Relaxed structures: K2N2O5

In K2N2O5, one O atom in 20 (site 2 of 5) was replaced by F, Cl or Se. All runs used one cell of 36 atoms, in which the atoms and the lattice relaxed.

K2N2O5 (P1), relaxed in HSE06 (doubtful: two programs disagree under PBEsol):
36
Lattice="2.6886 -4.9741 -6.6522 -2.619 5.42 -6.6844 9.1904 0.0535 -0.0843" pbc="T T T"
O 0.392 0.525 -10.591
O 4.987 0.552 -10.633
K 4.196 -2.122 -9.901
K 8.791 -2.095 -9.943
N 1.335 0.511 -9.778
N 5.931 0.538 -9.82
O 6.521 -0.523 -9.576
O 1.925 -0.549 -9.533
O 1.657 1.556 -9.189
O 6.252 1.583 -9.231
O 4.541 -1.382 -7.088
O 9.136 -1.356 -7.13
O -0.411 3.801 -7.083
O 4.184 3.828 -7.125
K 6.561 5.463 -6.767
N 4.77 -2.526 -6.65
N 9.365 -2.5 -6.692
K 2.322 0.226 -6.688
K 6.917 0.253 -6.73
N 4.413 2.684 -6.687
K 1.965 5.437 -6.725
N -0.182 2.657 -6.645
O 10.359 -2.604 -5.957
O 5.407 2.58 -5.952
O 5.764 -2.631 -5.914
O 0.812 2.553 -5.909
O 7.25 0.342 -3.986
O 2.655 0.316 -3.943
K 6.459 -2.331 -3.254
K 1.864 -2.358 -3.212
N 8.193 0.328 -3.173
N 3.598 0.301 -3.131
O 4.188 -0.759 -2.886
O 8.783 -0.732 -2.928
O 8.515 1.373 -2.584
O 3.92 1.346 -2.542

K2N2O5 (P1), relaxed in r2SCAN+D4 (doubtful: it relaxed to a cell whose proportions differ from the given one's by over 8%):
36
Lattice="2.2746 -5.0832 -6.2731 -2.9488 5.2737 -6.4016 8.8821 -0.0273 0.4291" pbc="T T T"
O -0.105 0.355 -10.085
O 4.336 0.341 -9.87
K 3.663 -2.314 -9.254
N 0.827 0.35 -9.246
K 8.104 -2.327 -9.039
O 1.475 -0.696 -9.035
N 5.268 0.337 -9.031
O 5.917 -0.709 -8.82
O 1.079 1.39 -8.592
O 5.52 1.377 -8.378
O -0.944 3.586 -6.68
O 3.888 -1.599 -6.508
O 3.497 3.573 -6.465
O 8.329 -1.613 -6.294
K 1.739 0.048 -6.224
N -0.655 2.443 -6.237
K 1.348 5.219 -6.18
N 4.177 -2.743 -6.066
K 6.18 0.034 -6.009
N 3.786 2.429 -6.023
K 5.789 5.206 -5.966
N 8.618 -2.756 -5.851
O 0.326 2.401 -5.458
O 5.158 -2.784 -5.287
O 4.767 2.387 -5.244
O 9.599 -2.798 -5.072
O 2.453 0.253 -3.64
O 6.894 0.239 -3.425
K 1.779 -2.402 -3.024
K 6.22 -2.416 -2.809
N 3.385 0.248 -2.801
O 4.033 -0.798 -2.59
N 7.826 0.234 -2.586
O 8.474 -0.811 -2.376
O 3.637 1.288 -2.148
O 8.078 1.275 -1.933

F substituting for O (site 2 of 5) in K2N2O5 (P1), 1 in 20, spin-polarized, relaxed in HSE06:
36
Lattice="2.6663 -4.9842 -6.6286 -2.5663 5.5148 -6.7128 9.1592 0.1018 -0.103" pbc="T T T"
O 5.018 0.623 -10.676
O 0.435 0.642 -10.563
K 8.802 -1.992 -10.041
N 5.954 0.621 -9.856
K 3.887 3.181 -9.885
K 4.259 -2.065 -9.752
N 1.371 0.588 -9.749
O 1.97 -0.483 -9.56
O 6.523 -0.445 -9.57
O 6.288 1.674 -9.292
O 1.687 1.599 -9.098
F -0.203 4.46 -7.462
O 9.093 -1.294 -7.191
O 4.498 -1.455 -7.081
O 4.196 3.894 -7.025
K 7.223 -4.842 -6.783
K 6.773 0.125 -6.751
N 9.363 -2.409 -6.689
K 2.353 0.095 -6.717
N 4.295 2.692 -6.719
N 4.749 -2.533 -6.498
N -0.492 2.643 -6.233
O 10.366 -2.442 -5.966
O 5.231 2.396 -5.959
O 5.799 -2.546 -5.844
O 0.553 2.4 -5.816
O 7.348 0.475 -4.119
O 2.613 0.452 -4.005
N 3.643 0.395 -3.302
O 4.296 -0.649 -3.247
N 8.204 0.416 -3.217
K 1.914 -2.249 -3.011
O 8.669 -0.679 -2.873
O 3.987 1.393 -2.645
O -0.595 1.355 -2.54
K 0.16 0.008 -0.021

F substituting for O (site 2 of 5) in K2N2O5 (P1), 1 in 20, spin-polarized, relaxed in r2SCAN:
36
Lattice="2.3694 -5.0789 -6.3359 -2.8678 5.3494 -6.4494 8.9816 0.0122 0.3092" pbc="T T T"
O -0.004 0.449 -10.104
O 4.52 0.411 -10.035
K 8.326 -2.252 -9.288
K 3.842 -2.25 -9.265
N 0.952 0.416 -9.297
O 1.619 -0.633 -9.153
N 5.457 0.403 -9.2
O 6.09 -0.653 -8.979
O 1.218 1.429 -8.603
O 5.727 1.444 -8.556
F -0.671 4.183 -7.058
O 4.062 -1.599 -6.605
O 8.559 -1.528 -6.506
O 3.632 3.656 -6.514
K 1.939 -0.035 -6.334
K 6.302 -0.011 -6.168
N 3.854 2.468 -6.159
N 4.337 -2.726 -6.104
K 6.097 5.304 -6.135
N 8.854 -2.665 -6.037
N -0.806 2.48 -5.845
O 0.287 2.272 -5.489
O 5.355 -2.748 -5.378
O 4.838 2.305 -5.401
O 9.832 -2.687 -5.257
O 2.426 0.332 -3.712
O 7.076 0.291 -3.623
N 3.461 0.315 -2.998
K 1.827 -2.329 -2.889
O 4.169 -0.706 -2.948
K 6.288 -2.413 -2.847
N 7.957 0.269 -2.728
O 8.506 -0.807 -2.419
O -0.727 1.317 -2.436
O 3.757 1.329 -2.32
K 4.367 0.046 0.066

F substituting for O (site 2 of 5) in K2N2O5 (P1), 1 in 20, spin-polarized, relaxed in HISS:
36
Lattice="2.6172 -4.9579 -6.5635 -2.571 5.4959 -6.6753 9.0948 0.1086 -0.0656" pbc="T T T"
O 4.952 0.633 -10.569
O 0.396 0.643 -10.476
K 8.7 -1.963 -9.934
N 5.88 0.636 -9.757
K 3.822 3.177 -9.786
N 1.325 0.59 -9.67
K 4.21 -2.043 -9.64
O 1.927 -0.469 -9.49
O 6.444 -0.421 -9.468
O 6.212 1.682 -9.203
O 1.632 1.591 -9.018
F -0.235 4.495 -7.453
O 8.998 -1.283 -7.111
O 4.434 -1.462 -6.993
O 4.131 3.869 -6.948
K 2.303 0.08 -6.661
K 6.683 0.113 -6.673
N 9.274 -2.381 -6.603
N 4.233 2.676 -6.644
N 4.684 -2.516 -6.39
N -0.543 2.602 -6.093
O 10.264 -2.399 -5.88
O 5.161 2.383 -5.891
O 5.736 -2.525 -5.76
O 0.513 2.366 -5.75
O 7.315 0.508 -4.085
O 2.586 0.465 -3.969
N 3.612 0.4 -3.28
O 4.26 -0.635 -3.242
N 8.143 0.437 -3.174
K 1.889 -2.221 -2.985
O 8.58 -0.656 -2.824
O 3.961 1.383 -2.621
O -0.587 1.356 -2.535
K 4.508 0.14 -0.14
K 0.149 0.016 -0.027

Se substituting for O (site 2 of 5) in K2N2O5 (P1), 1 in 20, relaxed in HSE06:
36
Lattice="2.7558 -5.0782 -6.7396 -2.3665 5.5655 -6.672 9.1804 0.208 -0.2992" pbc="T T T"
O 5.265 0.78 -10.877
O 0.599 0.692 -10.699
K 8.872 -1.862 -10.634
K 4.367 -2.06 -10.225
N 6.193 0.708 -10.05
K 4.127 3.256 -10.034
N 1.544 0.613 -9.893
O 6.643 -0.4 -9.724
O 2.061 -0.483 -9.647
O 6.64 1.743 -9.529
O 1.945 1.64 -9.313
O 9.258 -1.29 -7.64
O 4.649 -1.541 -7.395
N 4.593 3.209 -7.066
N 9.651 -2.275 -7.006
K 6.963 0.181 -6.962
K 7.838 -4.553 -6.937
K 2.783 -4.645 -6.798
N 5 -2.589 -6.825
K 2.609 0.2 -6.836
Se 0.186 3.883 -6.59
O 4.885 4.271 -6.479
O 4.829 2.165 -6.44
N -0.403 2.156 -6.237
O 6.023 -2.503 -6.123
O 1.482 -2.309 -5.992
O 0.355 1.412 -5.652
O 7.141 0.448 -4.167
O 2.846 0.374 -4.008
N 8.119 0.527 -3.404
K 1.913 -2.278 -3.267
N 3.77 0.431 -3.178
O 8.701 -0.507 -3.033
O 8.489 1.635 -2.983
O 4.317 -0.613 -2.786
O 4.119 1.529 -2.713

Se substituting for O (site 2 of 5) in K2N2O5 (P1), 1 in 20, relaxed in PBEsol:
36
Lattice="2.6143 -5.0559 -6.5785 -2.4159 5.511 -6.5594 9.0026 0.201 -0.1677" pbc="T T T"
O 4.986 0.732 -10.585
O 0.421 0.664 -10.493
K 4.179 -2.08 -10.01
N 5.933 0.666 -9.756
K 3.916 3.207 -9.753
N 1.371 0.592 -9.67
O 1.918 -0.507 -9.434
O 6.413 -0.449 -9.446
O 6.364 1.715 -9.215
O 1.745 1.63 -9.061
O 8.972 -1.309 -7.405
O 4.451 -1.554 -7.23
N 4.384 3.168 -6.852
N 9.406 -2.288 -6.762
K 2.634 -4.594 -6.66
K 7.597 -4.521 -6.715
N 4.835 -2.607 -6.657
K 2.481 0.211 -6.682
K 6.738 0.166 -6.736
Se 0.081 3.876 -6.414
O 4.705 4.243 -6.272
O 4.65 2.114 -6.224
N -0.524 2.128 -6.059
O 5.838 -2.481 -5.907
O 1.398 -2.262 -5.848
O 0.258 1.355 -5.52
O 6.922 0.405 -3.986
O 2.72 0.352 -3.897
K 6.003 3.173 -3.774
K 1.843 -2.271 -3.162
N 7.916 0.502 -3.224
N 3.647 0.416 -3.05
O 8.513 -0.534 -2.837
O 8.288 1.631 -2.818
O 4.174 -0.641 -2.618
O 4.016 1.53 -2.605

Se substituting for O (site 2 of 5) in K2N2O5 (P1), 1 in 20, relaxed in r2SCAN:
36
Lattice="2.5524 -5.0684 -6.5507 -2.4352 5.5053 -6.5471 8.9479 0.2115 -0.1118" pbc="T T T"
O 4.92 0.712 -10.523
O 0.361 0.652 -10.449
K 4.11 -2.089 -9.966
N 5.856 0.658 -9.685
K 3.859 3.202 -9.706
N 1.312 0.589 -9.633
O 1.867 -0.502 -9.395
O 6.346 -0.448 -9.37
O 6.268 1.711 -9.141
O 1.683 1.631 -9.033
O 8.844 -1.338 -7.353
O 4.354 -1.602 -7.172
N 4.305 3.163 -6.779
K 7.493 -4.546 -6.684
N 9.314 -2.297 -6.709
K 2.413 0.221 -6.655
K 6.628 0.152 -6.655
K 2.541 -4.591 -6.625
N 4.783 -2.646 -6.621
Se 0.029 3.846 -6.374
O 4.574 2.105 -6.163
O 4.644 4.229 -6.198
N -0.601 2.116 -5.986
O 5.764 -2.488 -5.853
O 1.318 -2.235 -5.814
O 0.185 1.328 -5.484
O 2.69 0.367 -3.891
O 6.859 0.409 -3.904
K 5.975 3.182 -3.739
N 7.859 0.519 -3.157
K 1.818 -2.26 -3.145
N 3.618 0.429 -3.049
O 8.469 -0.509 -2.773
O 8.226 1.65 -2.763
O 4.154 -0.626 -2.634
O 3.979 1.538 -2.595

Se substituting for O (site 2 of 5) in K2N2O5 (P1), 1 in 20, relaxed in r2SCAN+D4:
36
Lattice="2.4848 -5.0642 -6.4792 -2.4625 5.4936 -6.506 8.8602 0.2042 -0.047" pbc="T T T"
O 0.282 0.651 -10.353
O 4.816 0.718 -10.409
K 4.019 -2.101 -9.882
N 5.738 0.649 -9.557
K 3.761 3.19 -9.586
N 1.236 0.587 -9.54
O 1.8 -0.502 -9.315
O 6.218 -0.462 -9.249
O 6.144 1.692 -8.992
O 1.6 1.625 -8.93
O 8.707 -1.342 -7.246
O 4.25 -1.646 -7.084
N 4.192 3.145 -6.671
K 7.377 -4.548 -6.596
N 9.164 -2.301 -6.594
K 2.346 0.202 -6.59
K 2.465 -4.571 -6.549
N 4.706 -2.673 -6.526
K 6.508 0.144 -6.542
Se -0.031 3.849 -6.312
O 4.467 2.088 -6.055
O 4.545 4.212 -6.101
N -0.653 2.116 -5.94
O 5.674 -2.481 -5.748
O 1.234 -2.23 -5.737
O 0.14 1.322 -5.458
O 2.629 0.359 -3.848
O 6.761 0.407 -3.805
K 5.908 3.173 -3.681
K 1.781 -2.259 -3.098
N 7.766 0.515 -3.067
N 3.559 0.423 -3.008
O 8.374 -0.512 -2.682
O 8.14 1.646 -2.678
O 4.095 -0.631 -2.592
O 3.92 1.533 -2.557

Se substituting for O (site 2 of 5) in K2N2O5 (P1), 1 in 20, relaxed in HISS:
36
Lattice="2.7228 -5.043 -6.6866 -2.3535 5.5402 -6.6358 9.1036 0.2098 -0.2858" pbc="T T T"
O 5.208 0.78 -10.796
O 0.584 0.692 -10.634
K 4.317 -2.039 -10.145
N 6.129 0.716 -9.975
K 4.082 3.25 -9.971
N 1.521 0.616 -9.834
O 2.033 -0.471 -9.587
O 6.576 -0.381 -9.644
O 6.572 1.746 -9.468
O 1.918 1.635 -9.261
O 9.177 -1.26 -7.578
O 4.602 -1.53 -7.332
N 9.561 -2.241 -6.954
N 4.557 3.197 -7.016
K 7.763 -4.519 -6.869
K 6.894 0.191 -6.9
N 4.958 -2.568 -6.774
K 2.571 0.208 -6.785
K 2.743 -4.617 -6.746
Se 0.181 3.851 -6.55
O 4.782 2.164 -6.39
O 4.835 4.254 -6.435
N -0.42 2.162 -6.184
O 5.969 -2.482 -6.074
O 1.46 -2.289 -5.958
O 0.325 1.413 -5.606
O 7.075 0.45 -4.128
O 2.828 0.374 -3.976
K 6.059 3.205 -3.866
N 8.045 0.53 -3.372
K 1.895 -2.262 -3.252
N 3.737 0.433 -3.146
O 8.628 -0.495 -3.007
O 8.409 1.629 -2.95
O 4.277 -0.602 -2.751
O 4.081 1.522 -2.685
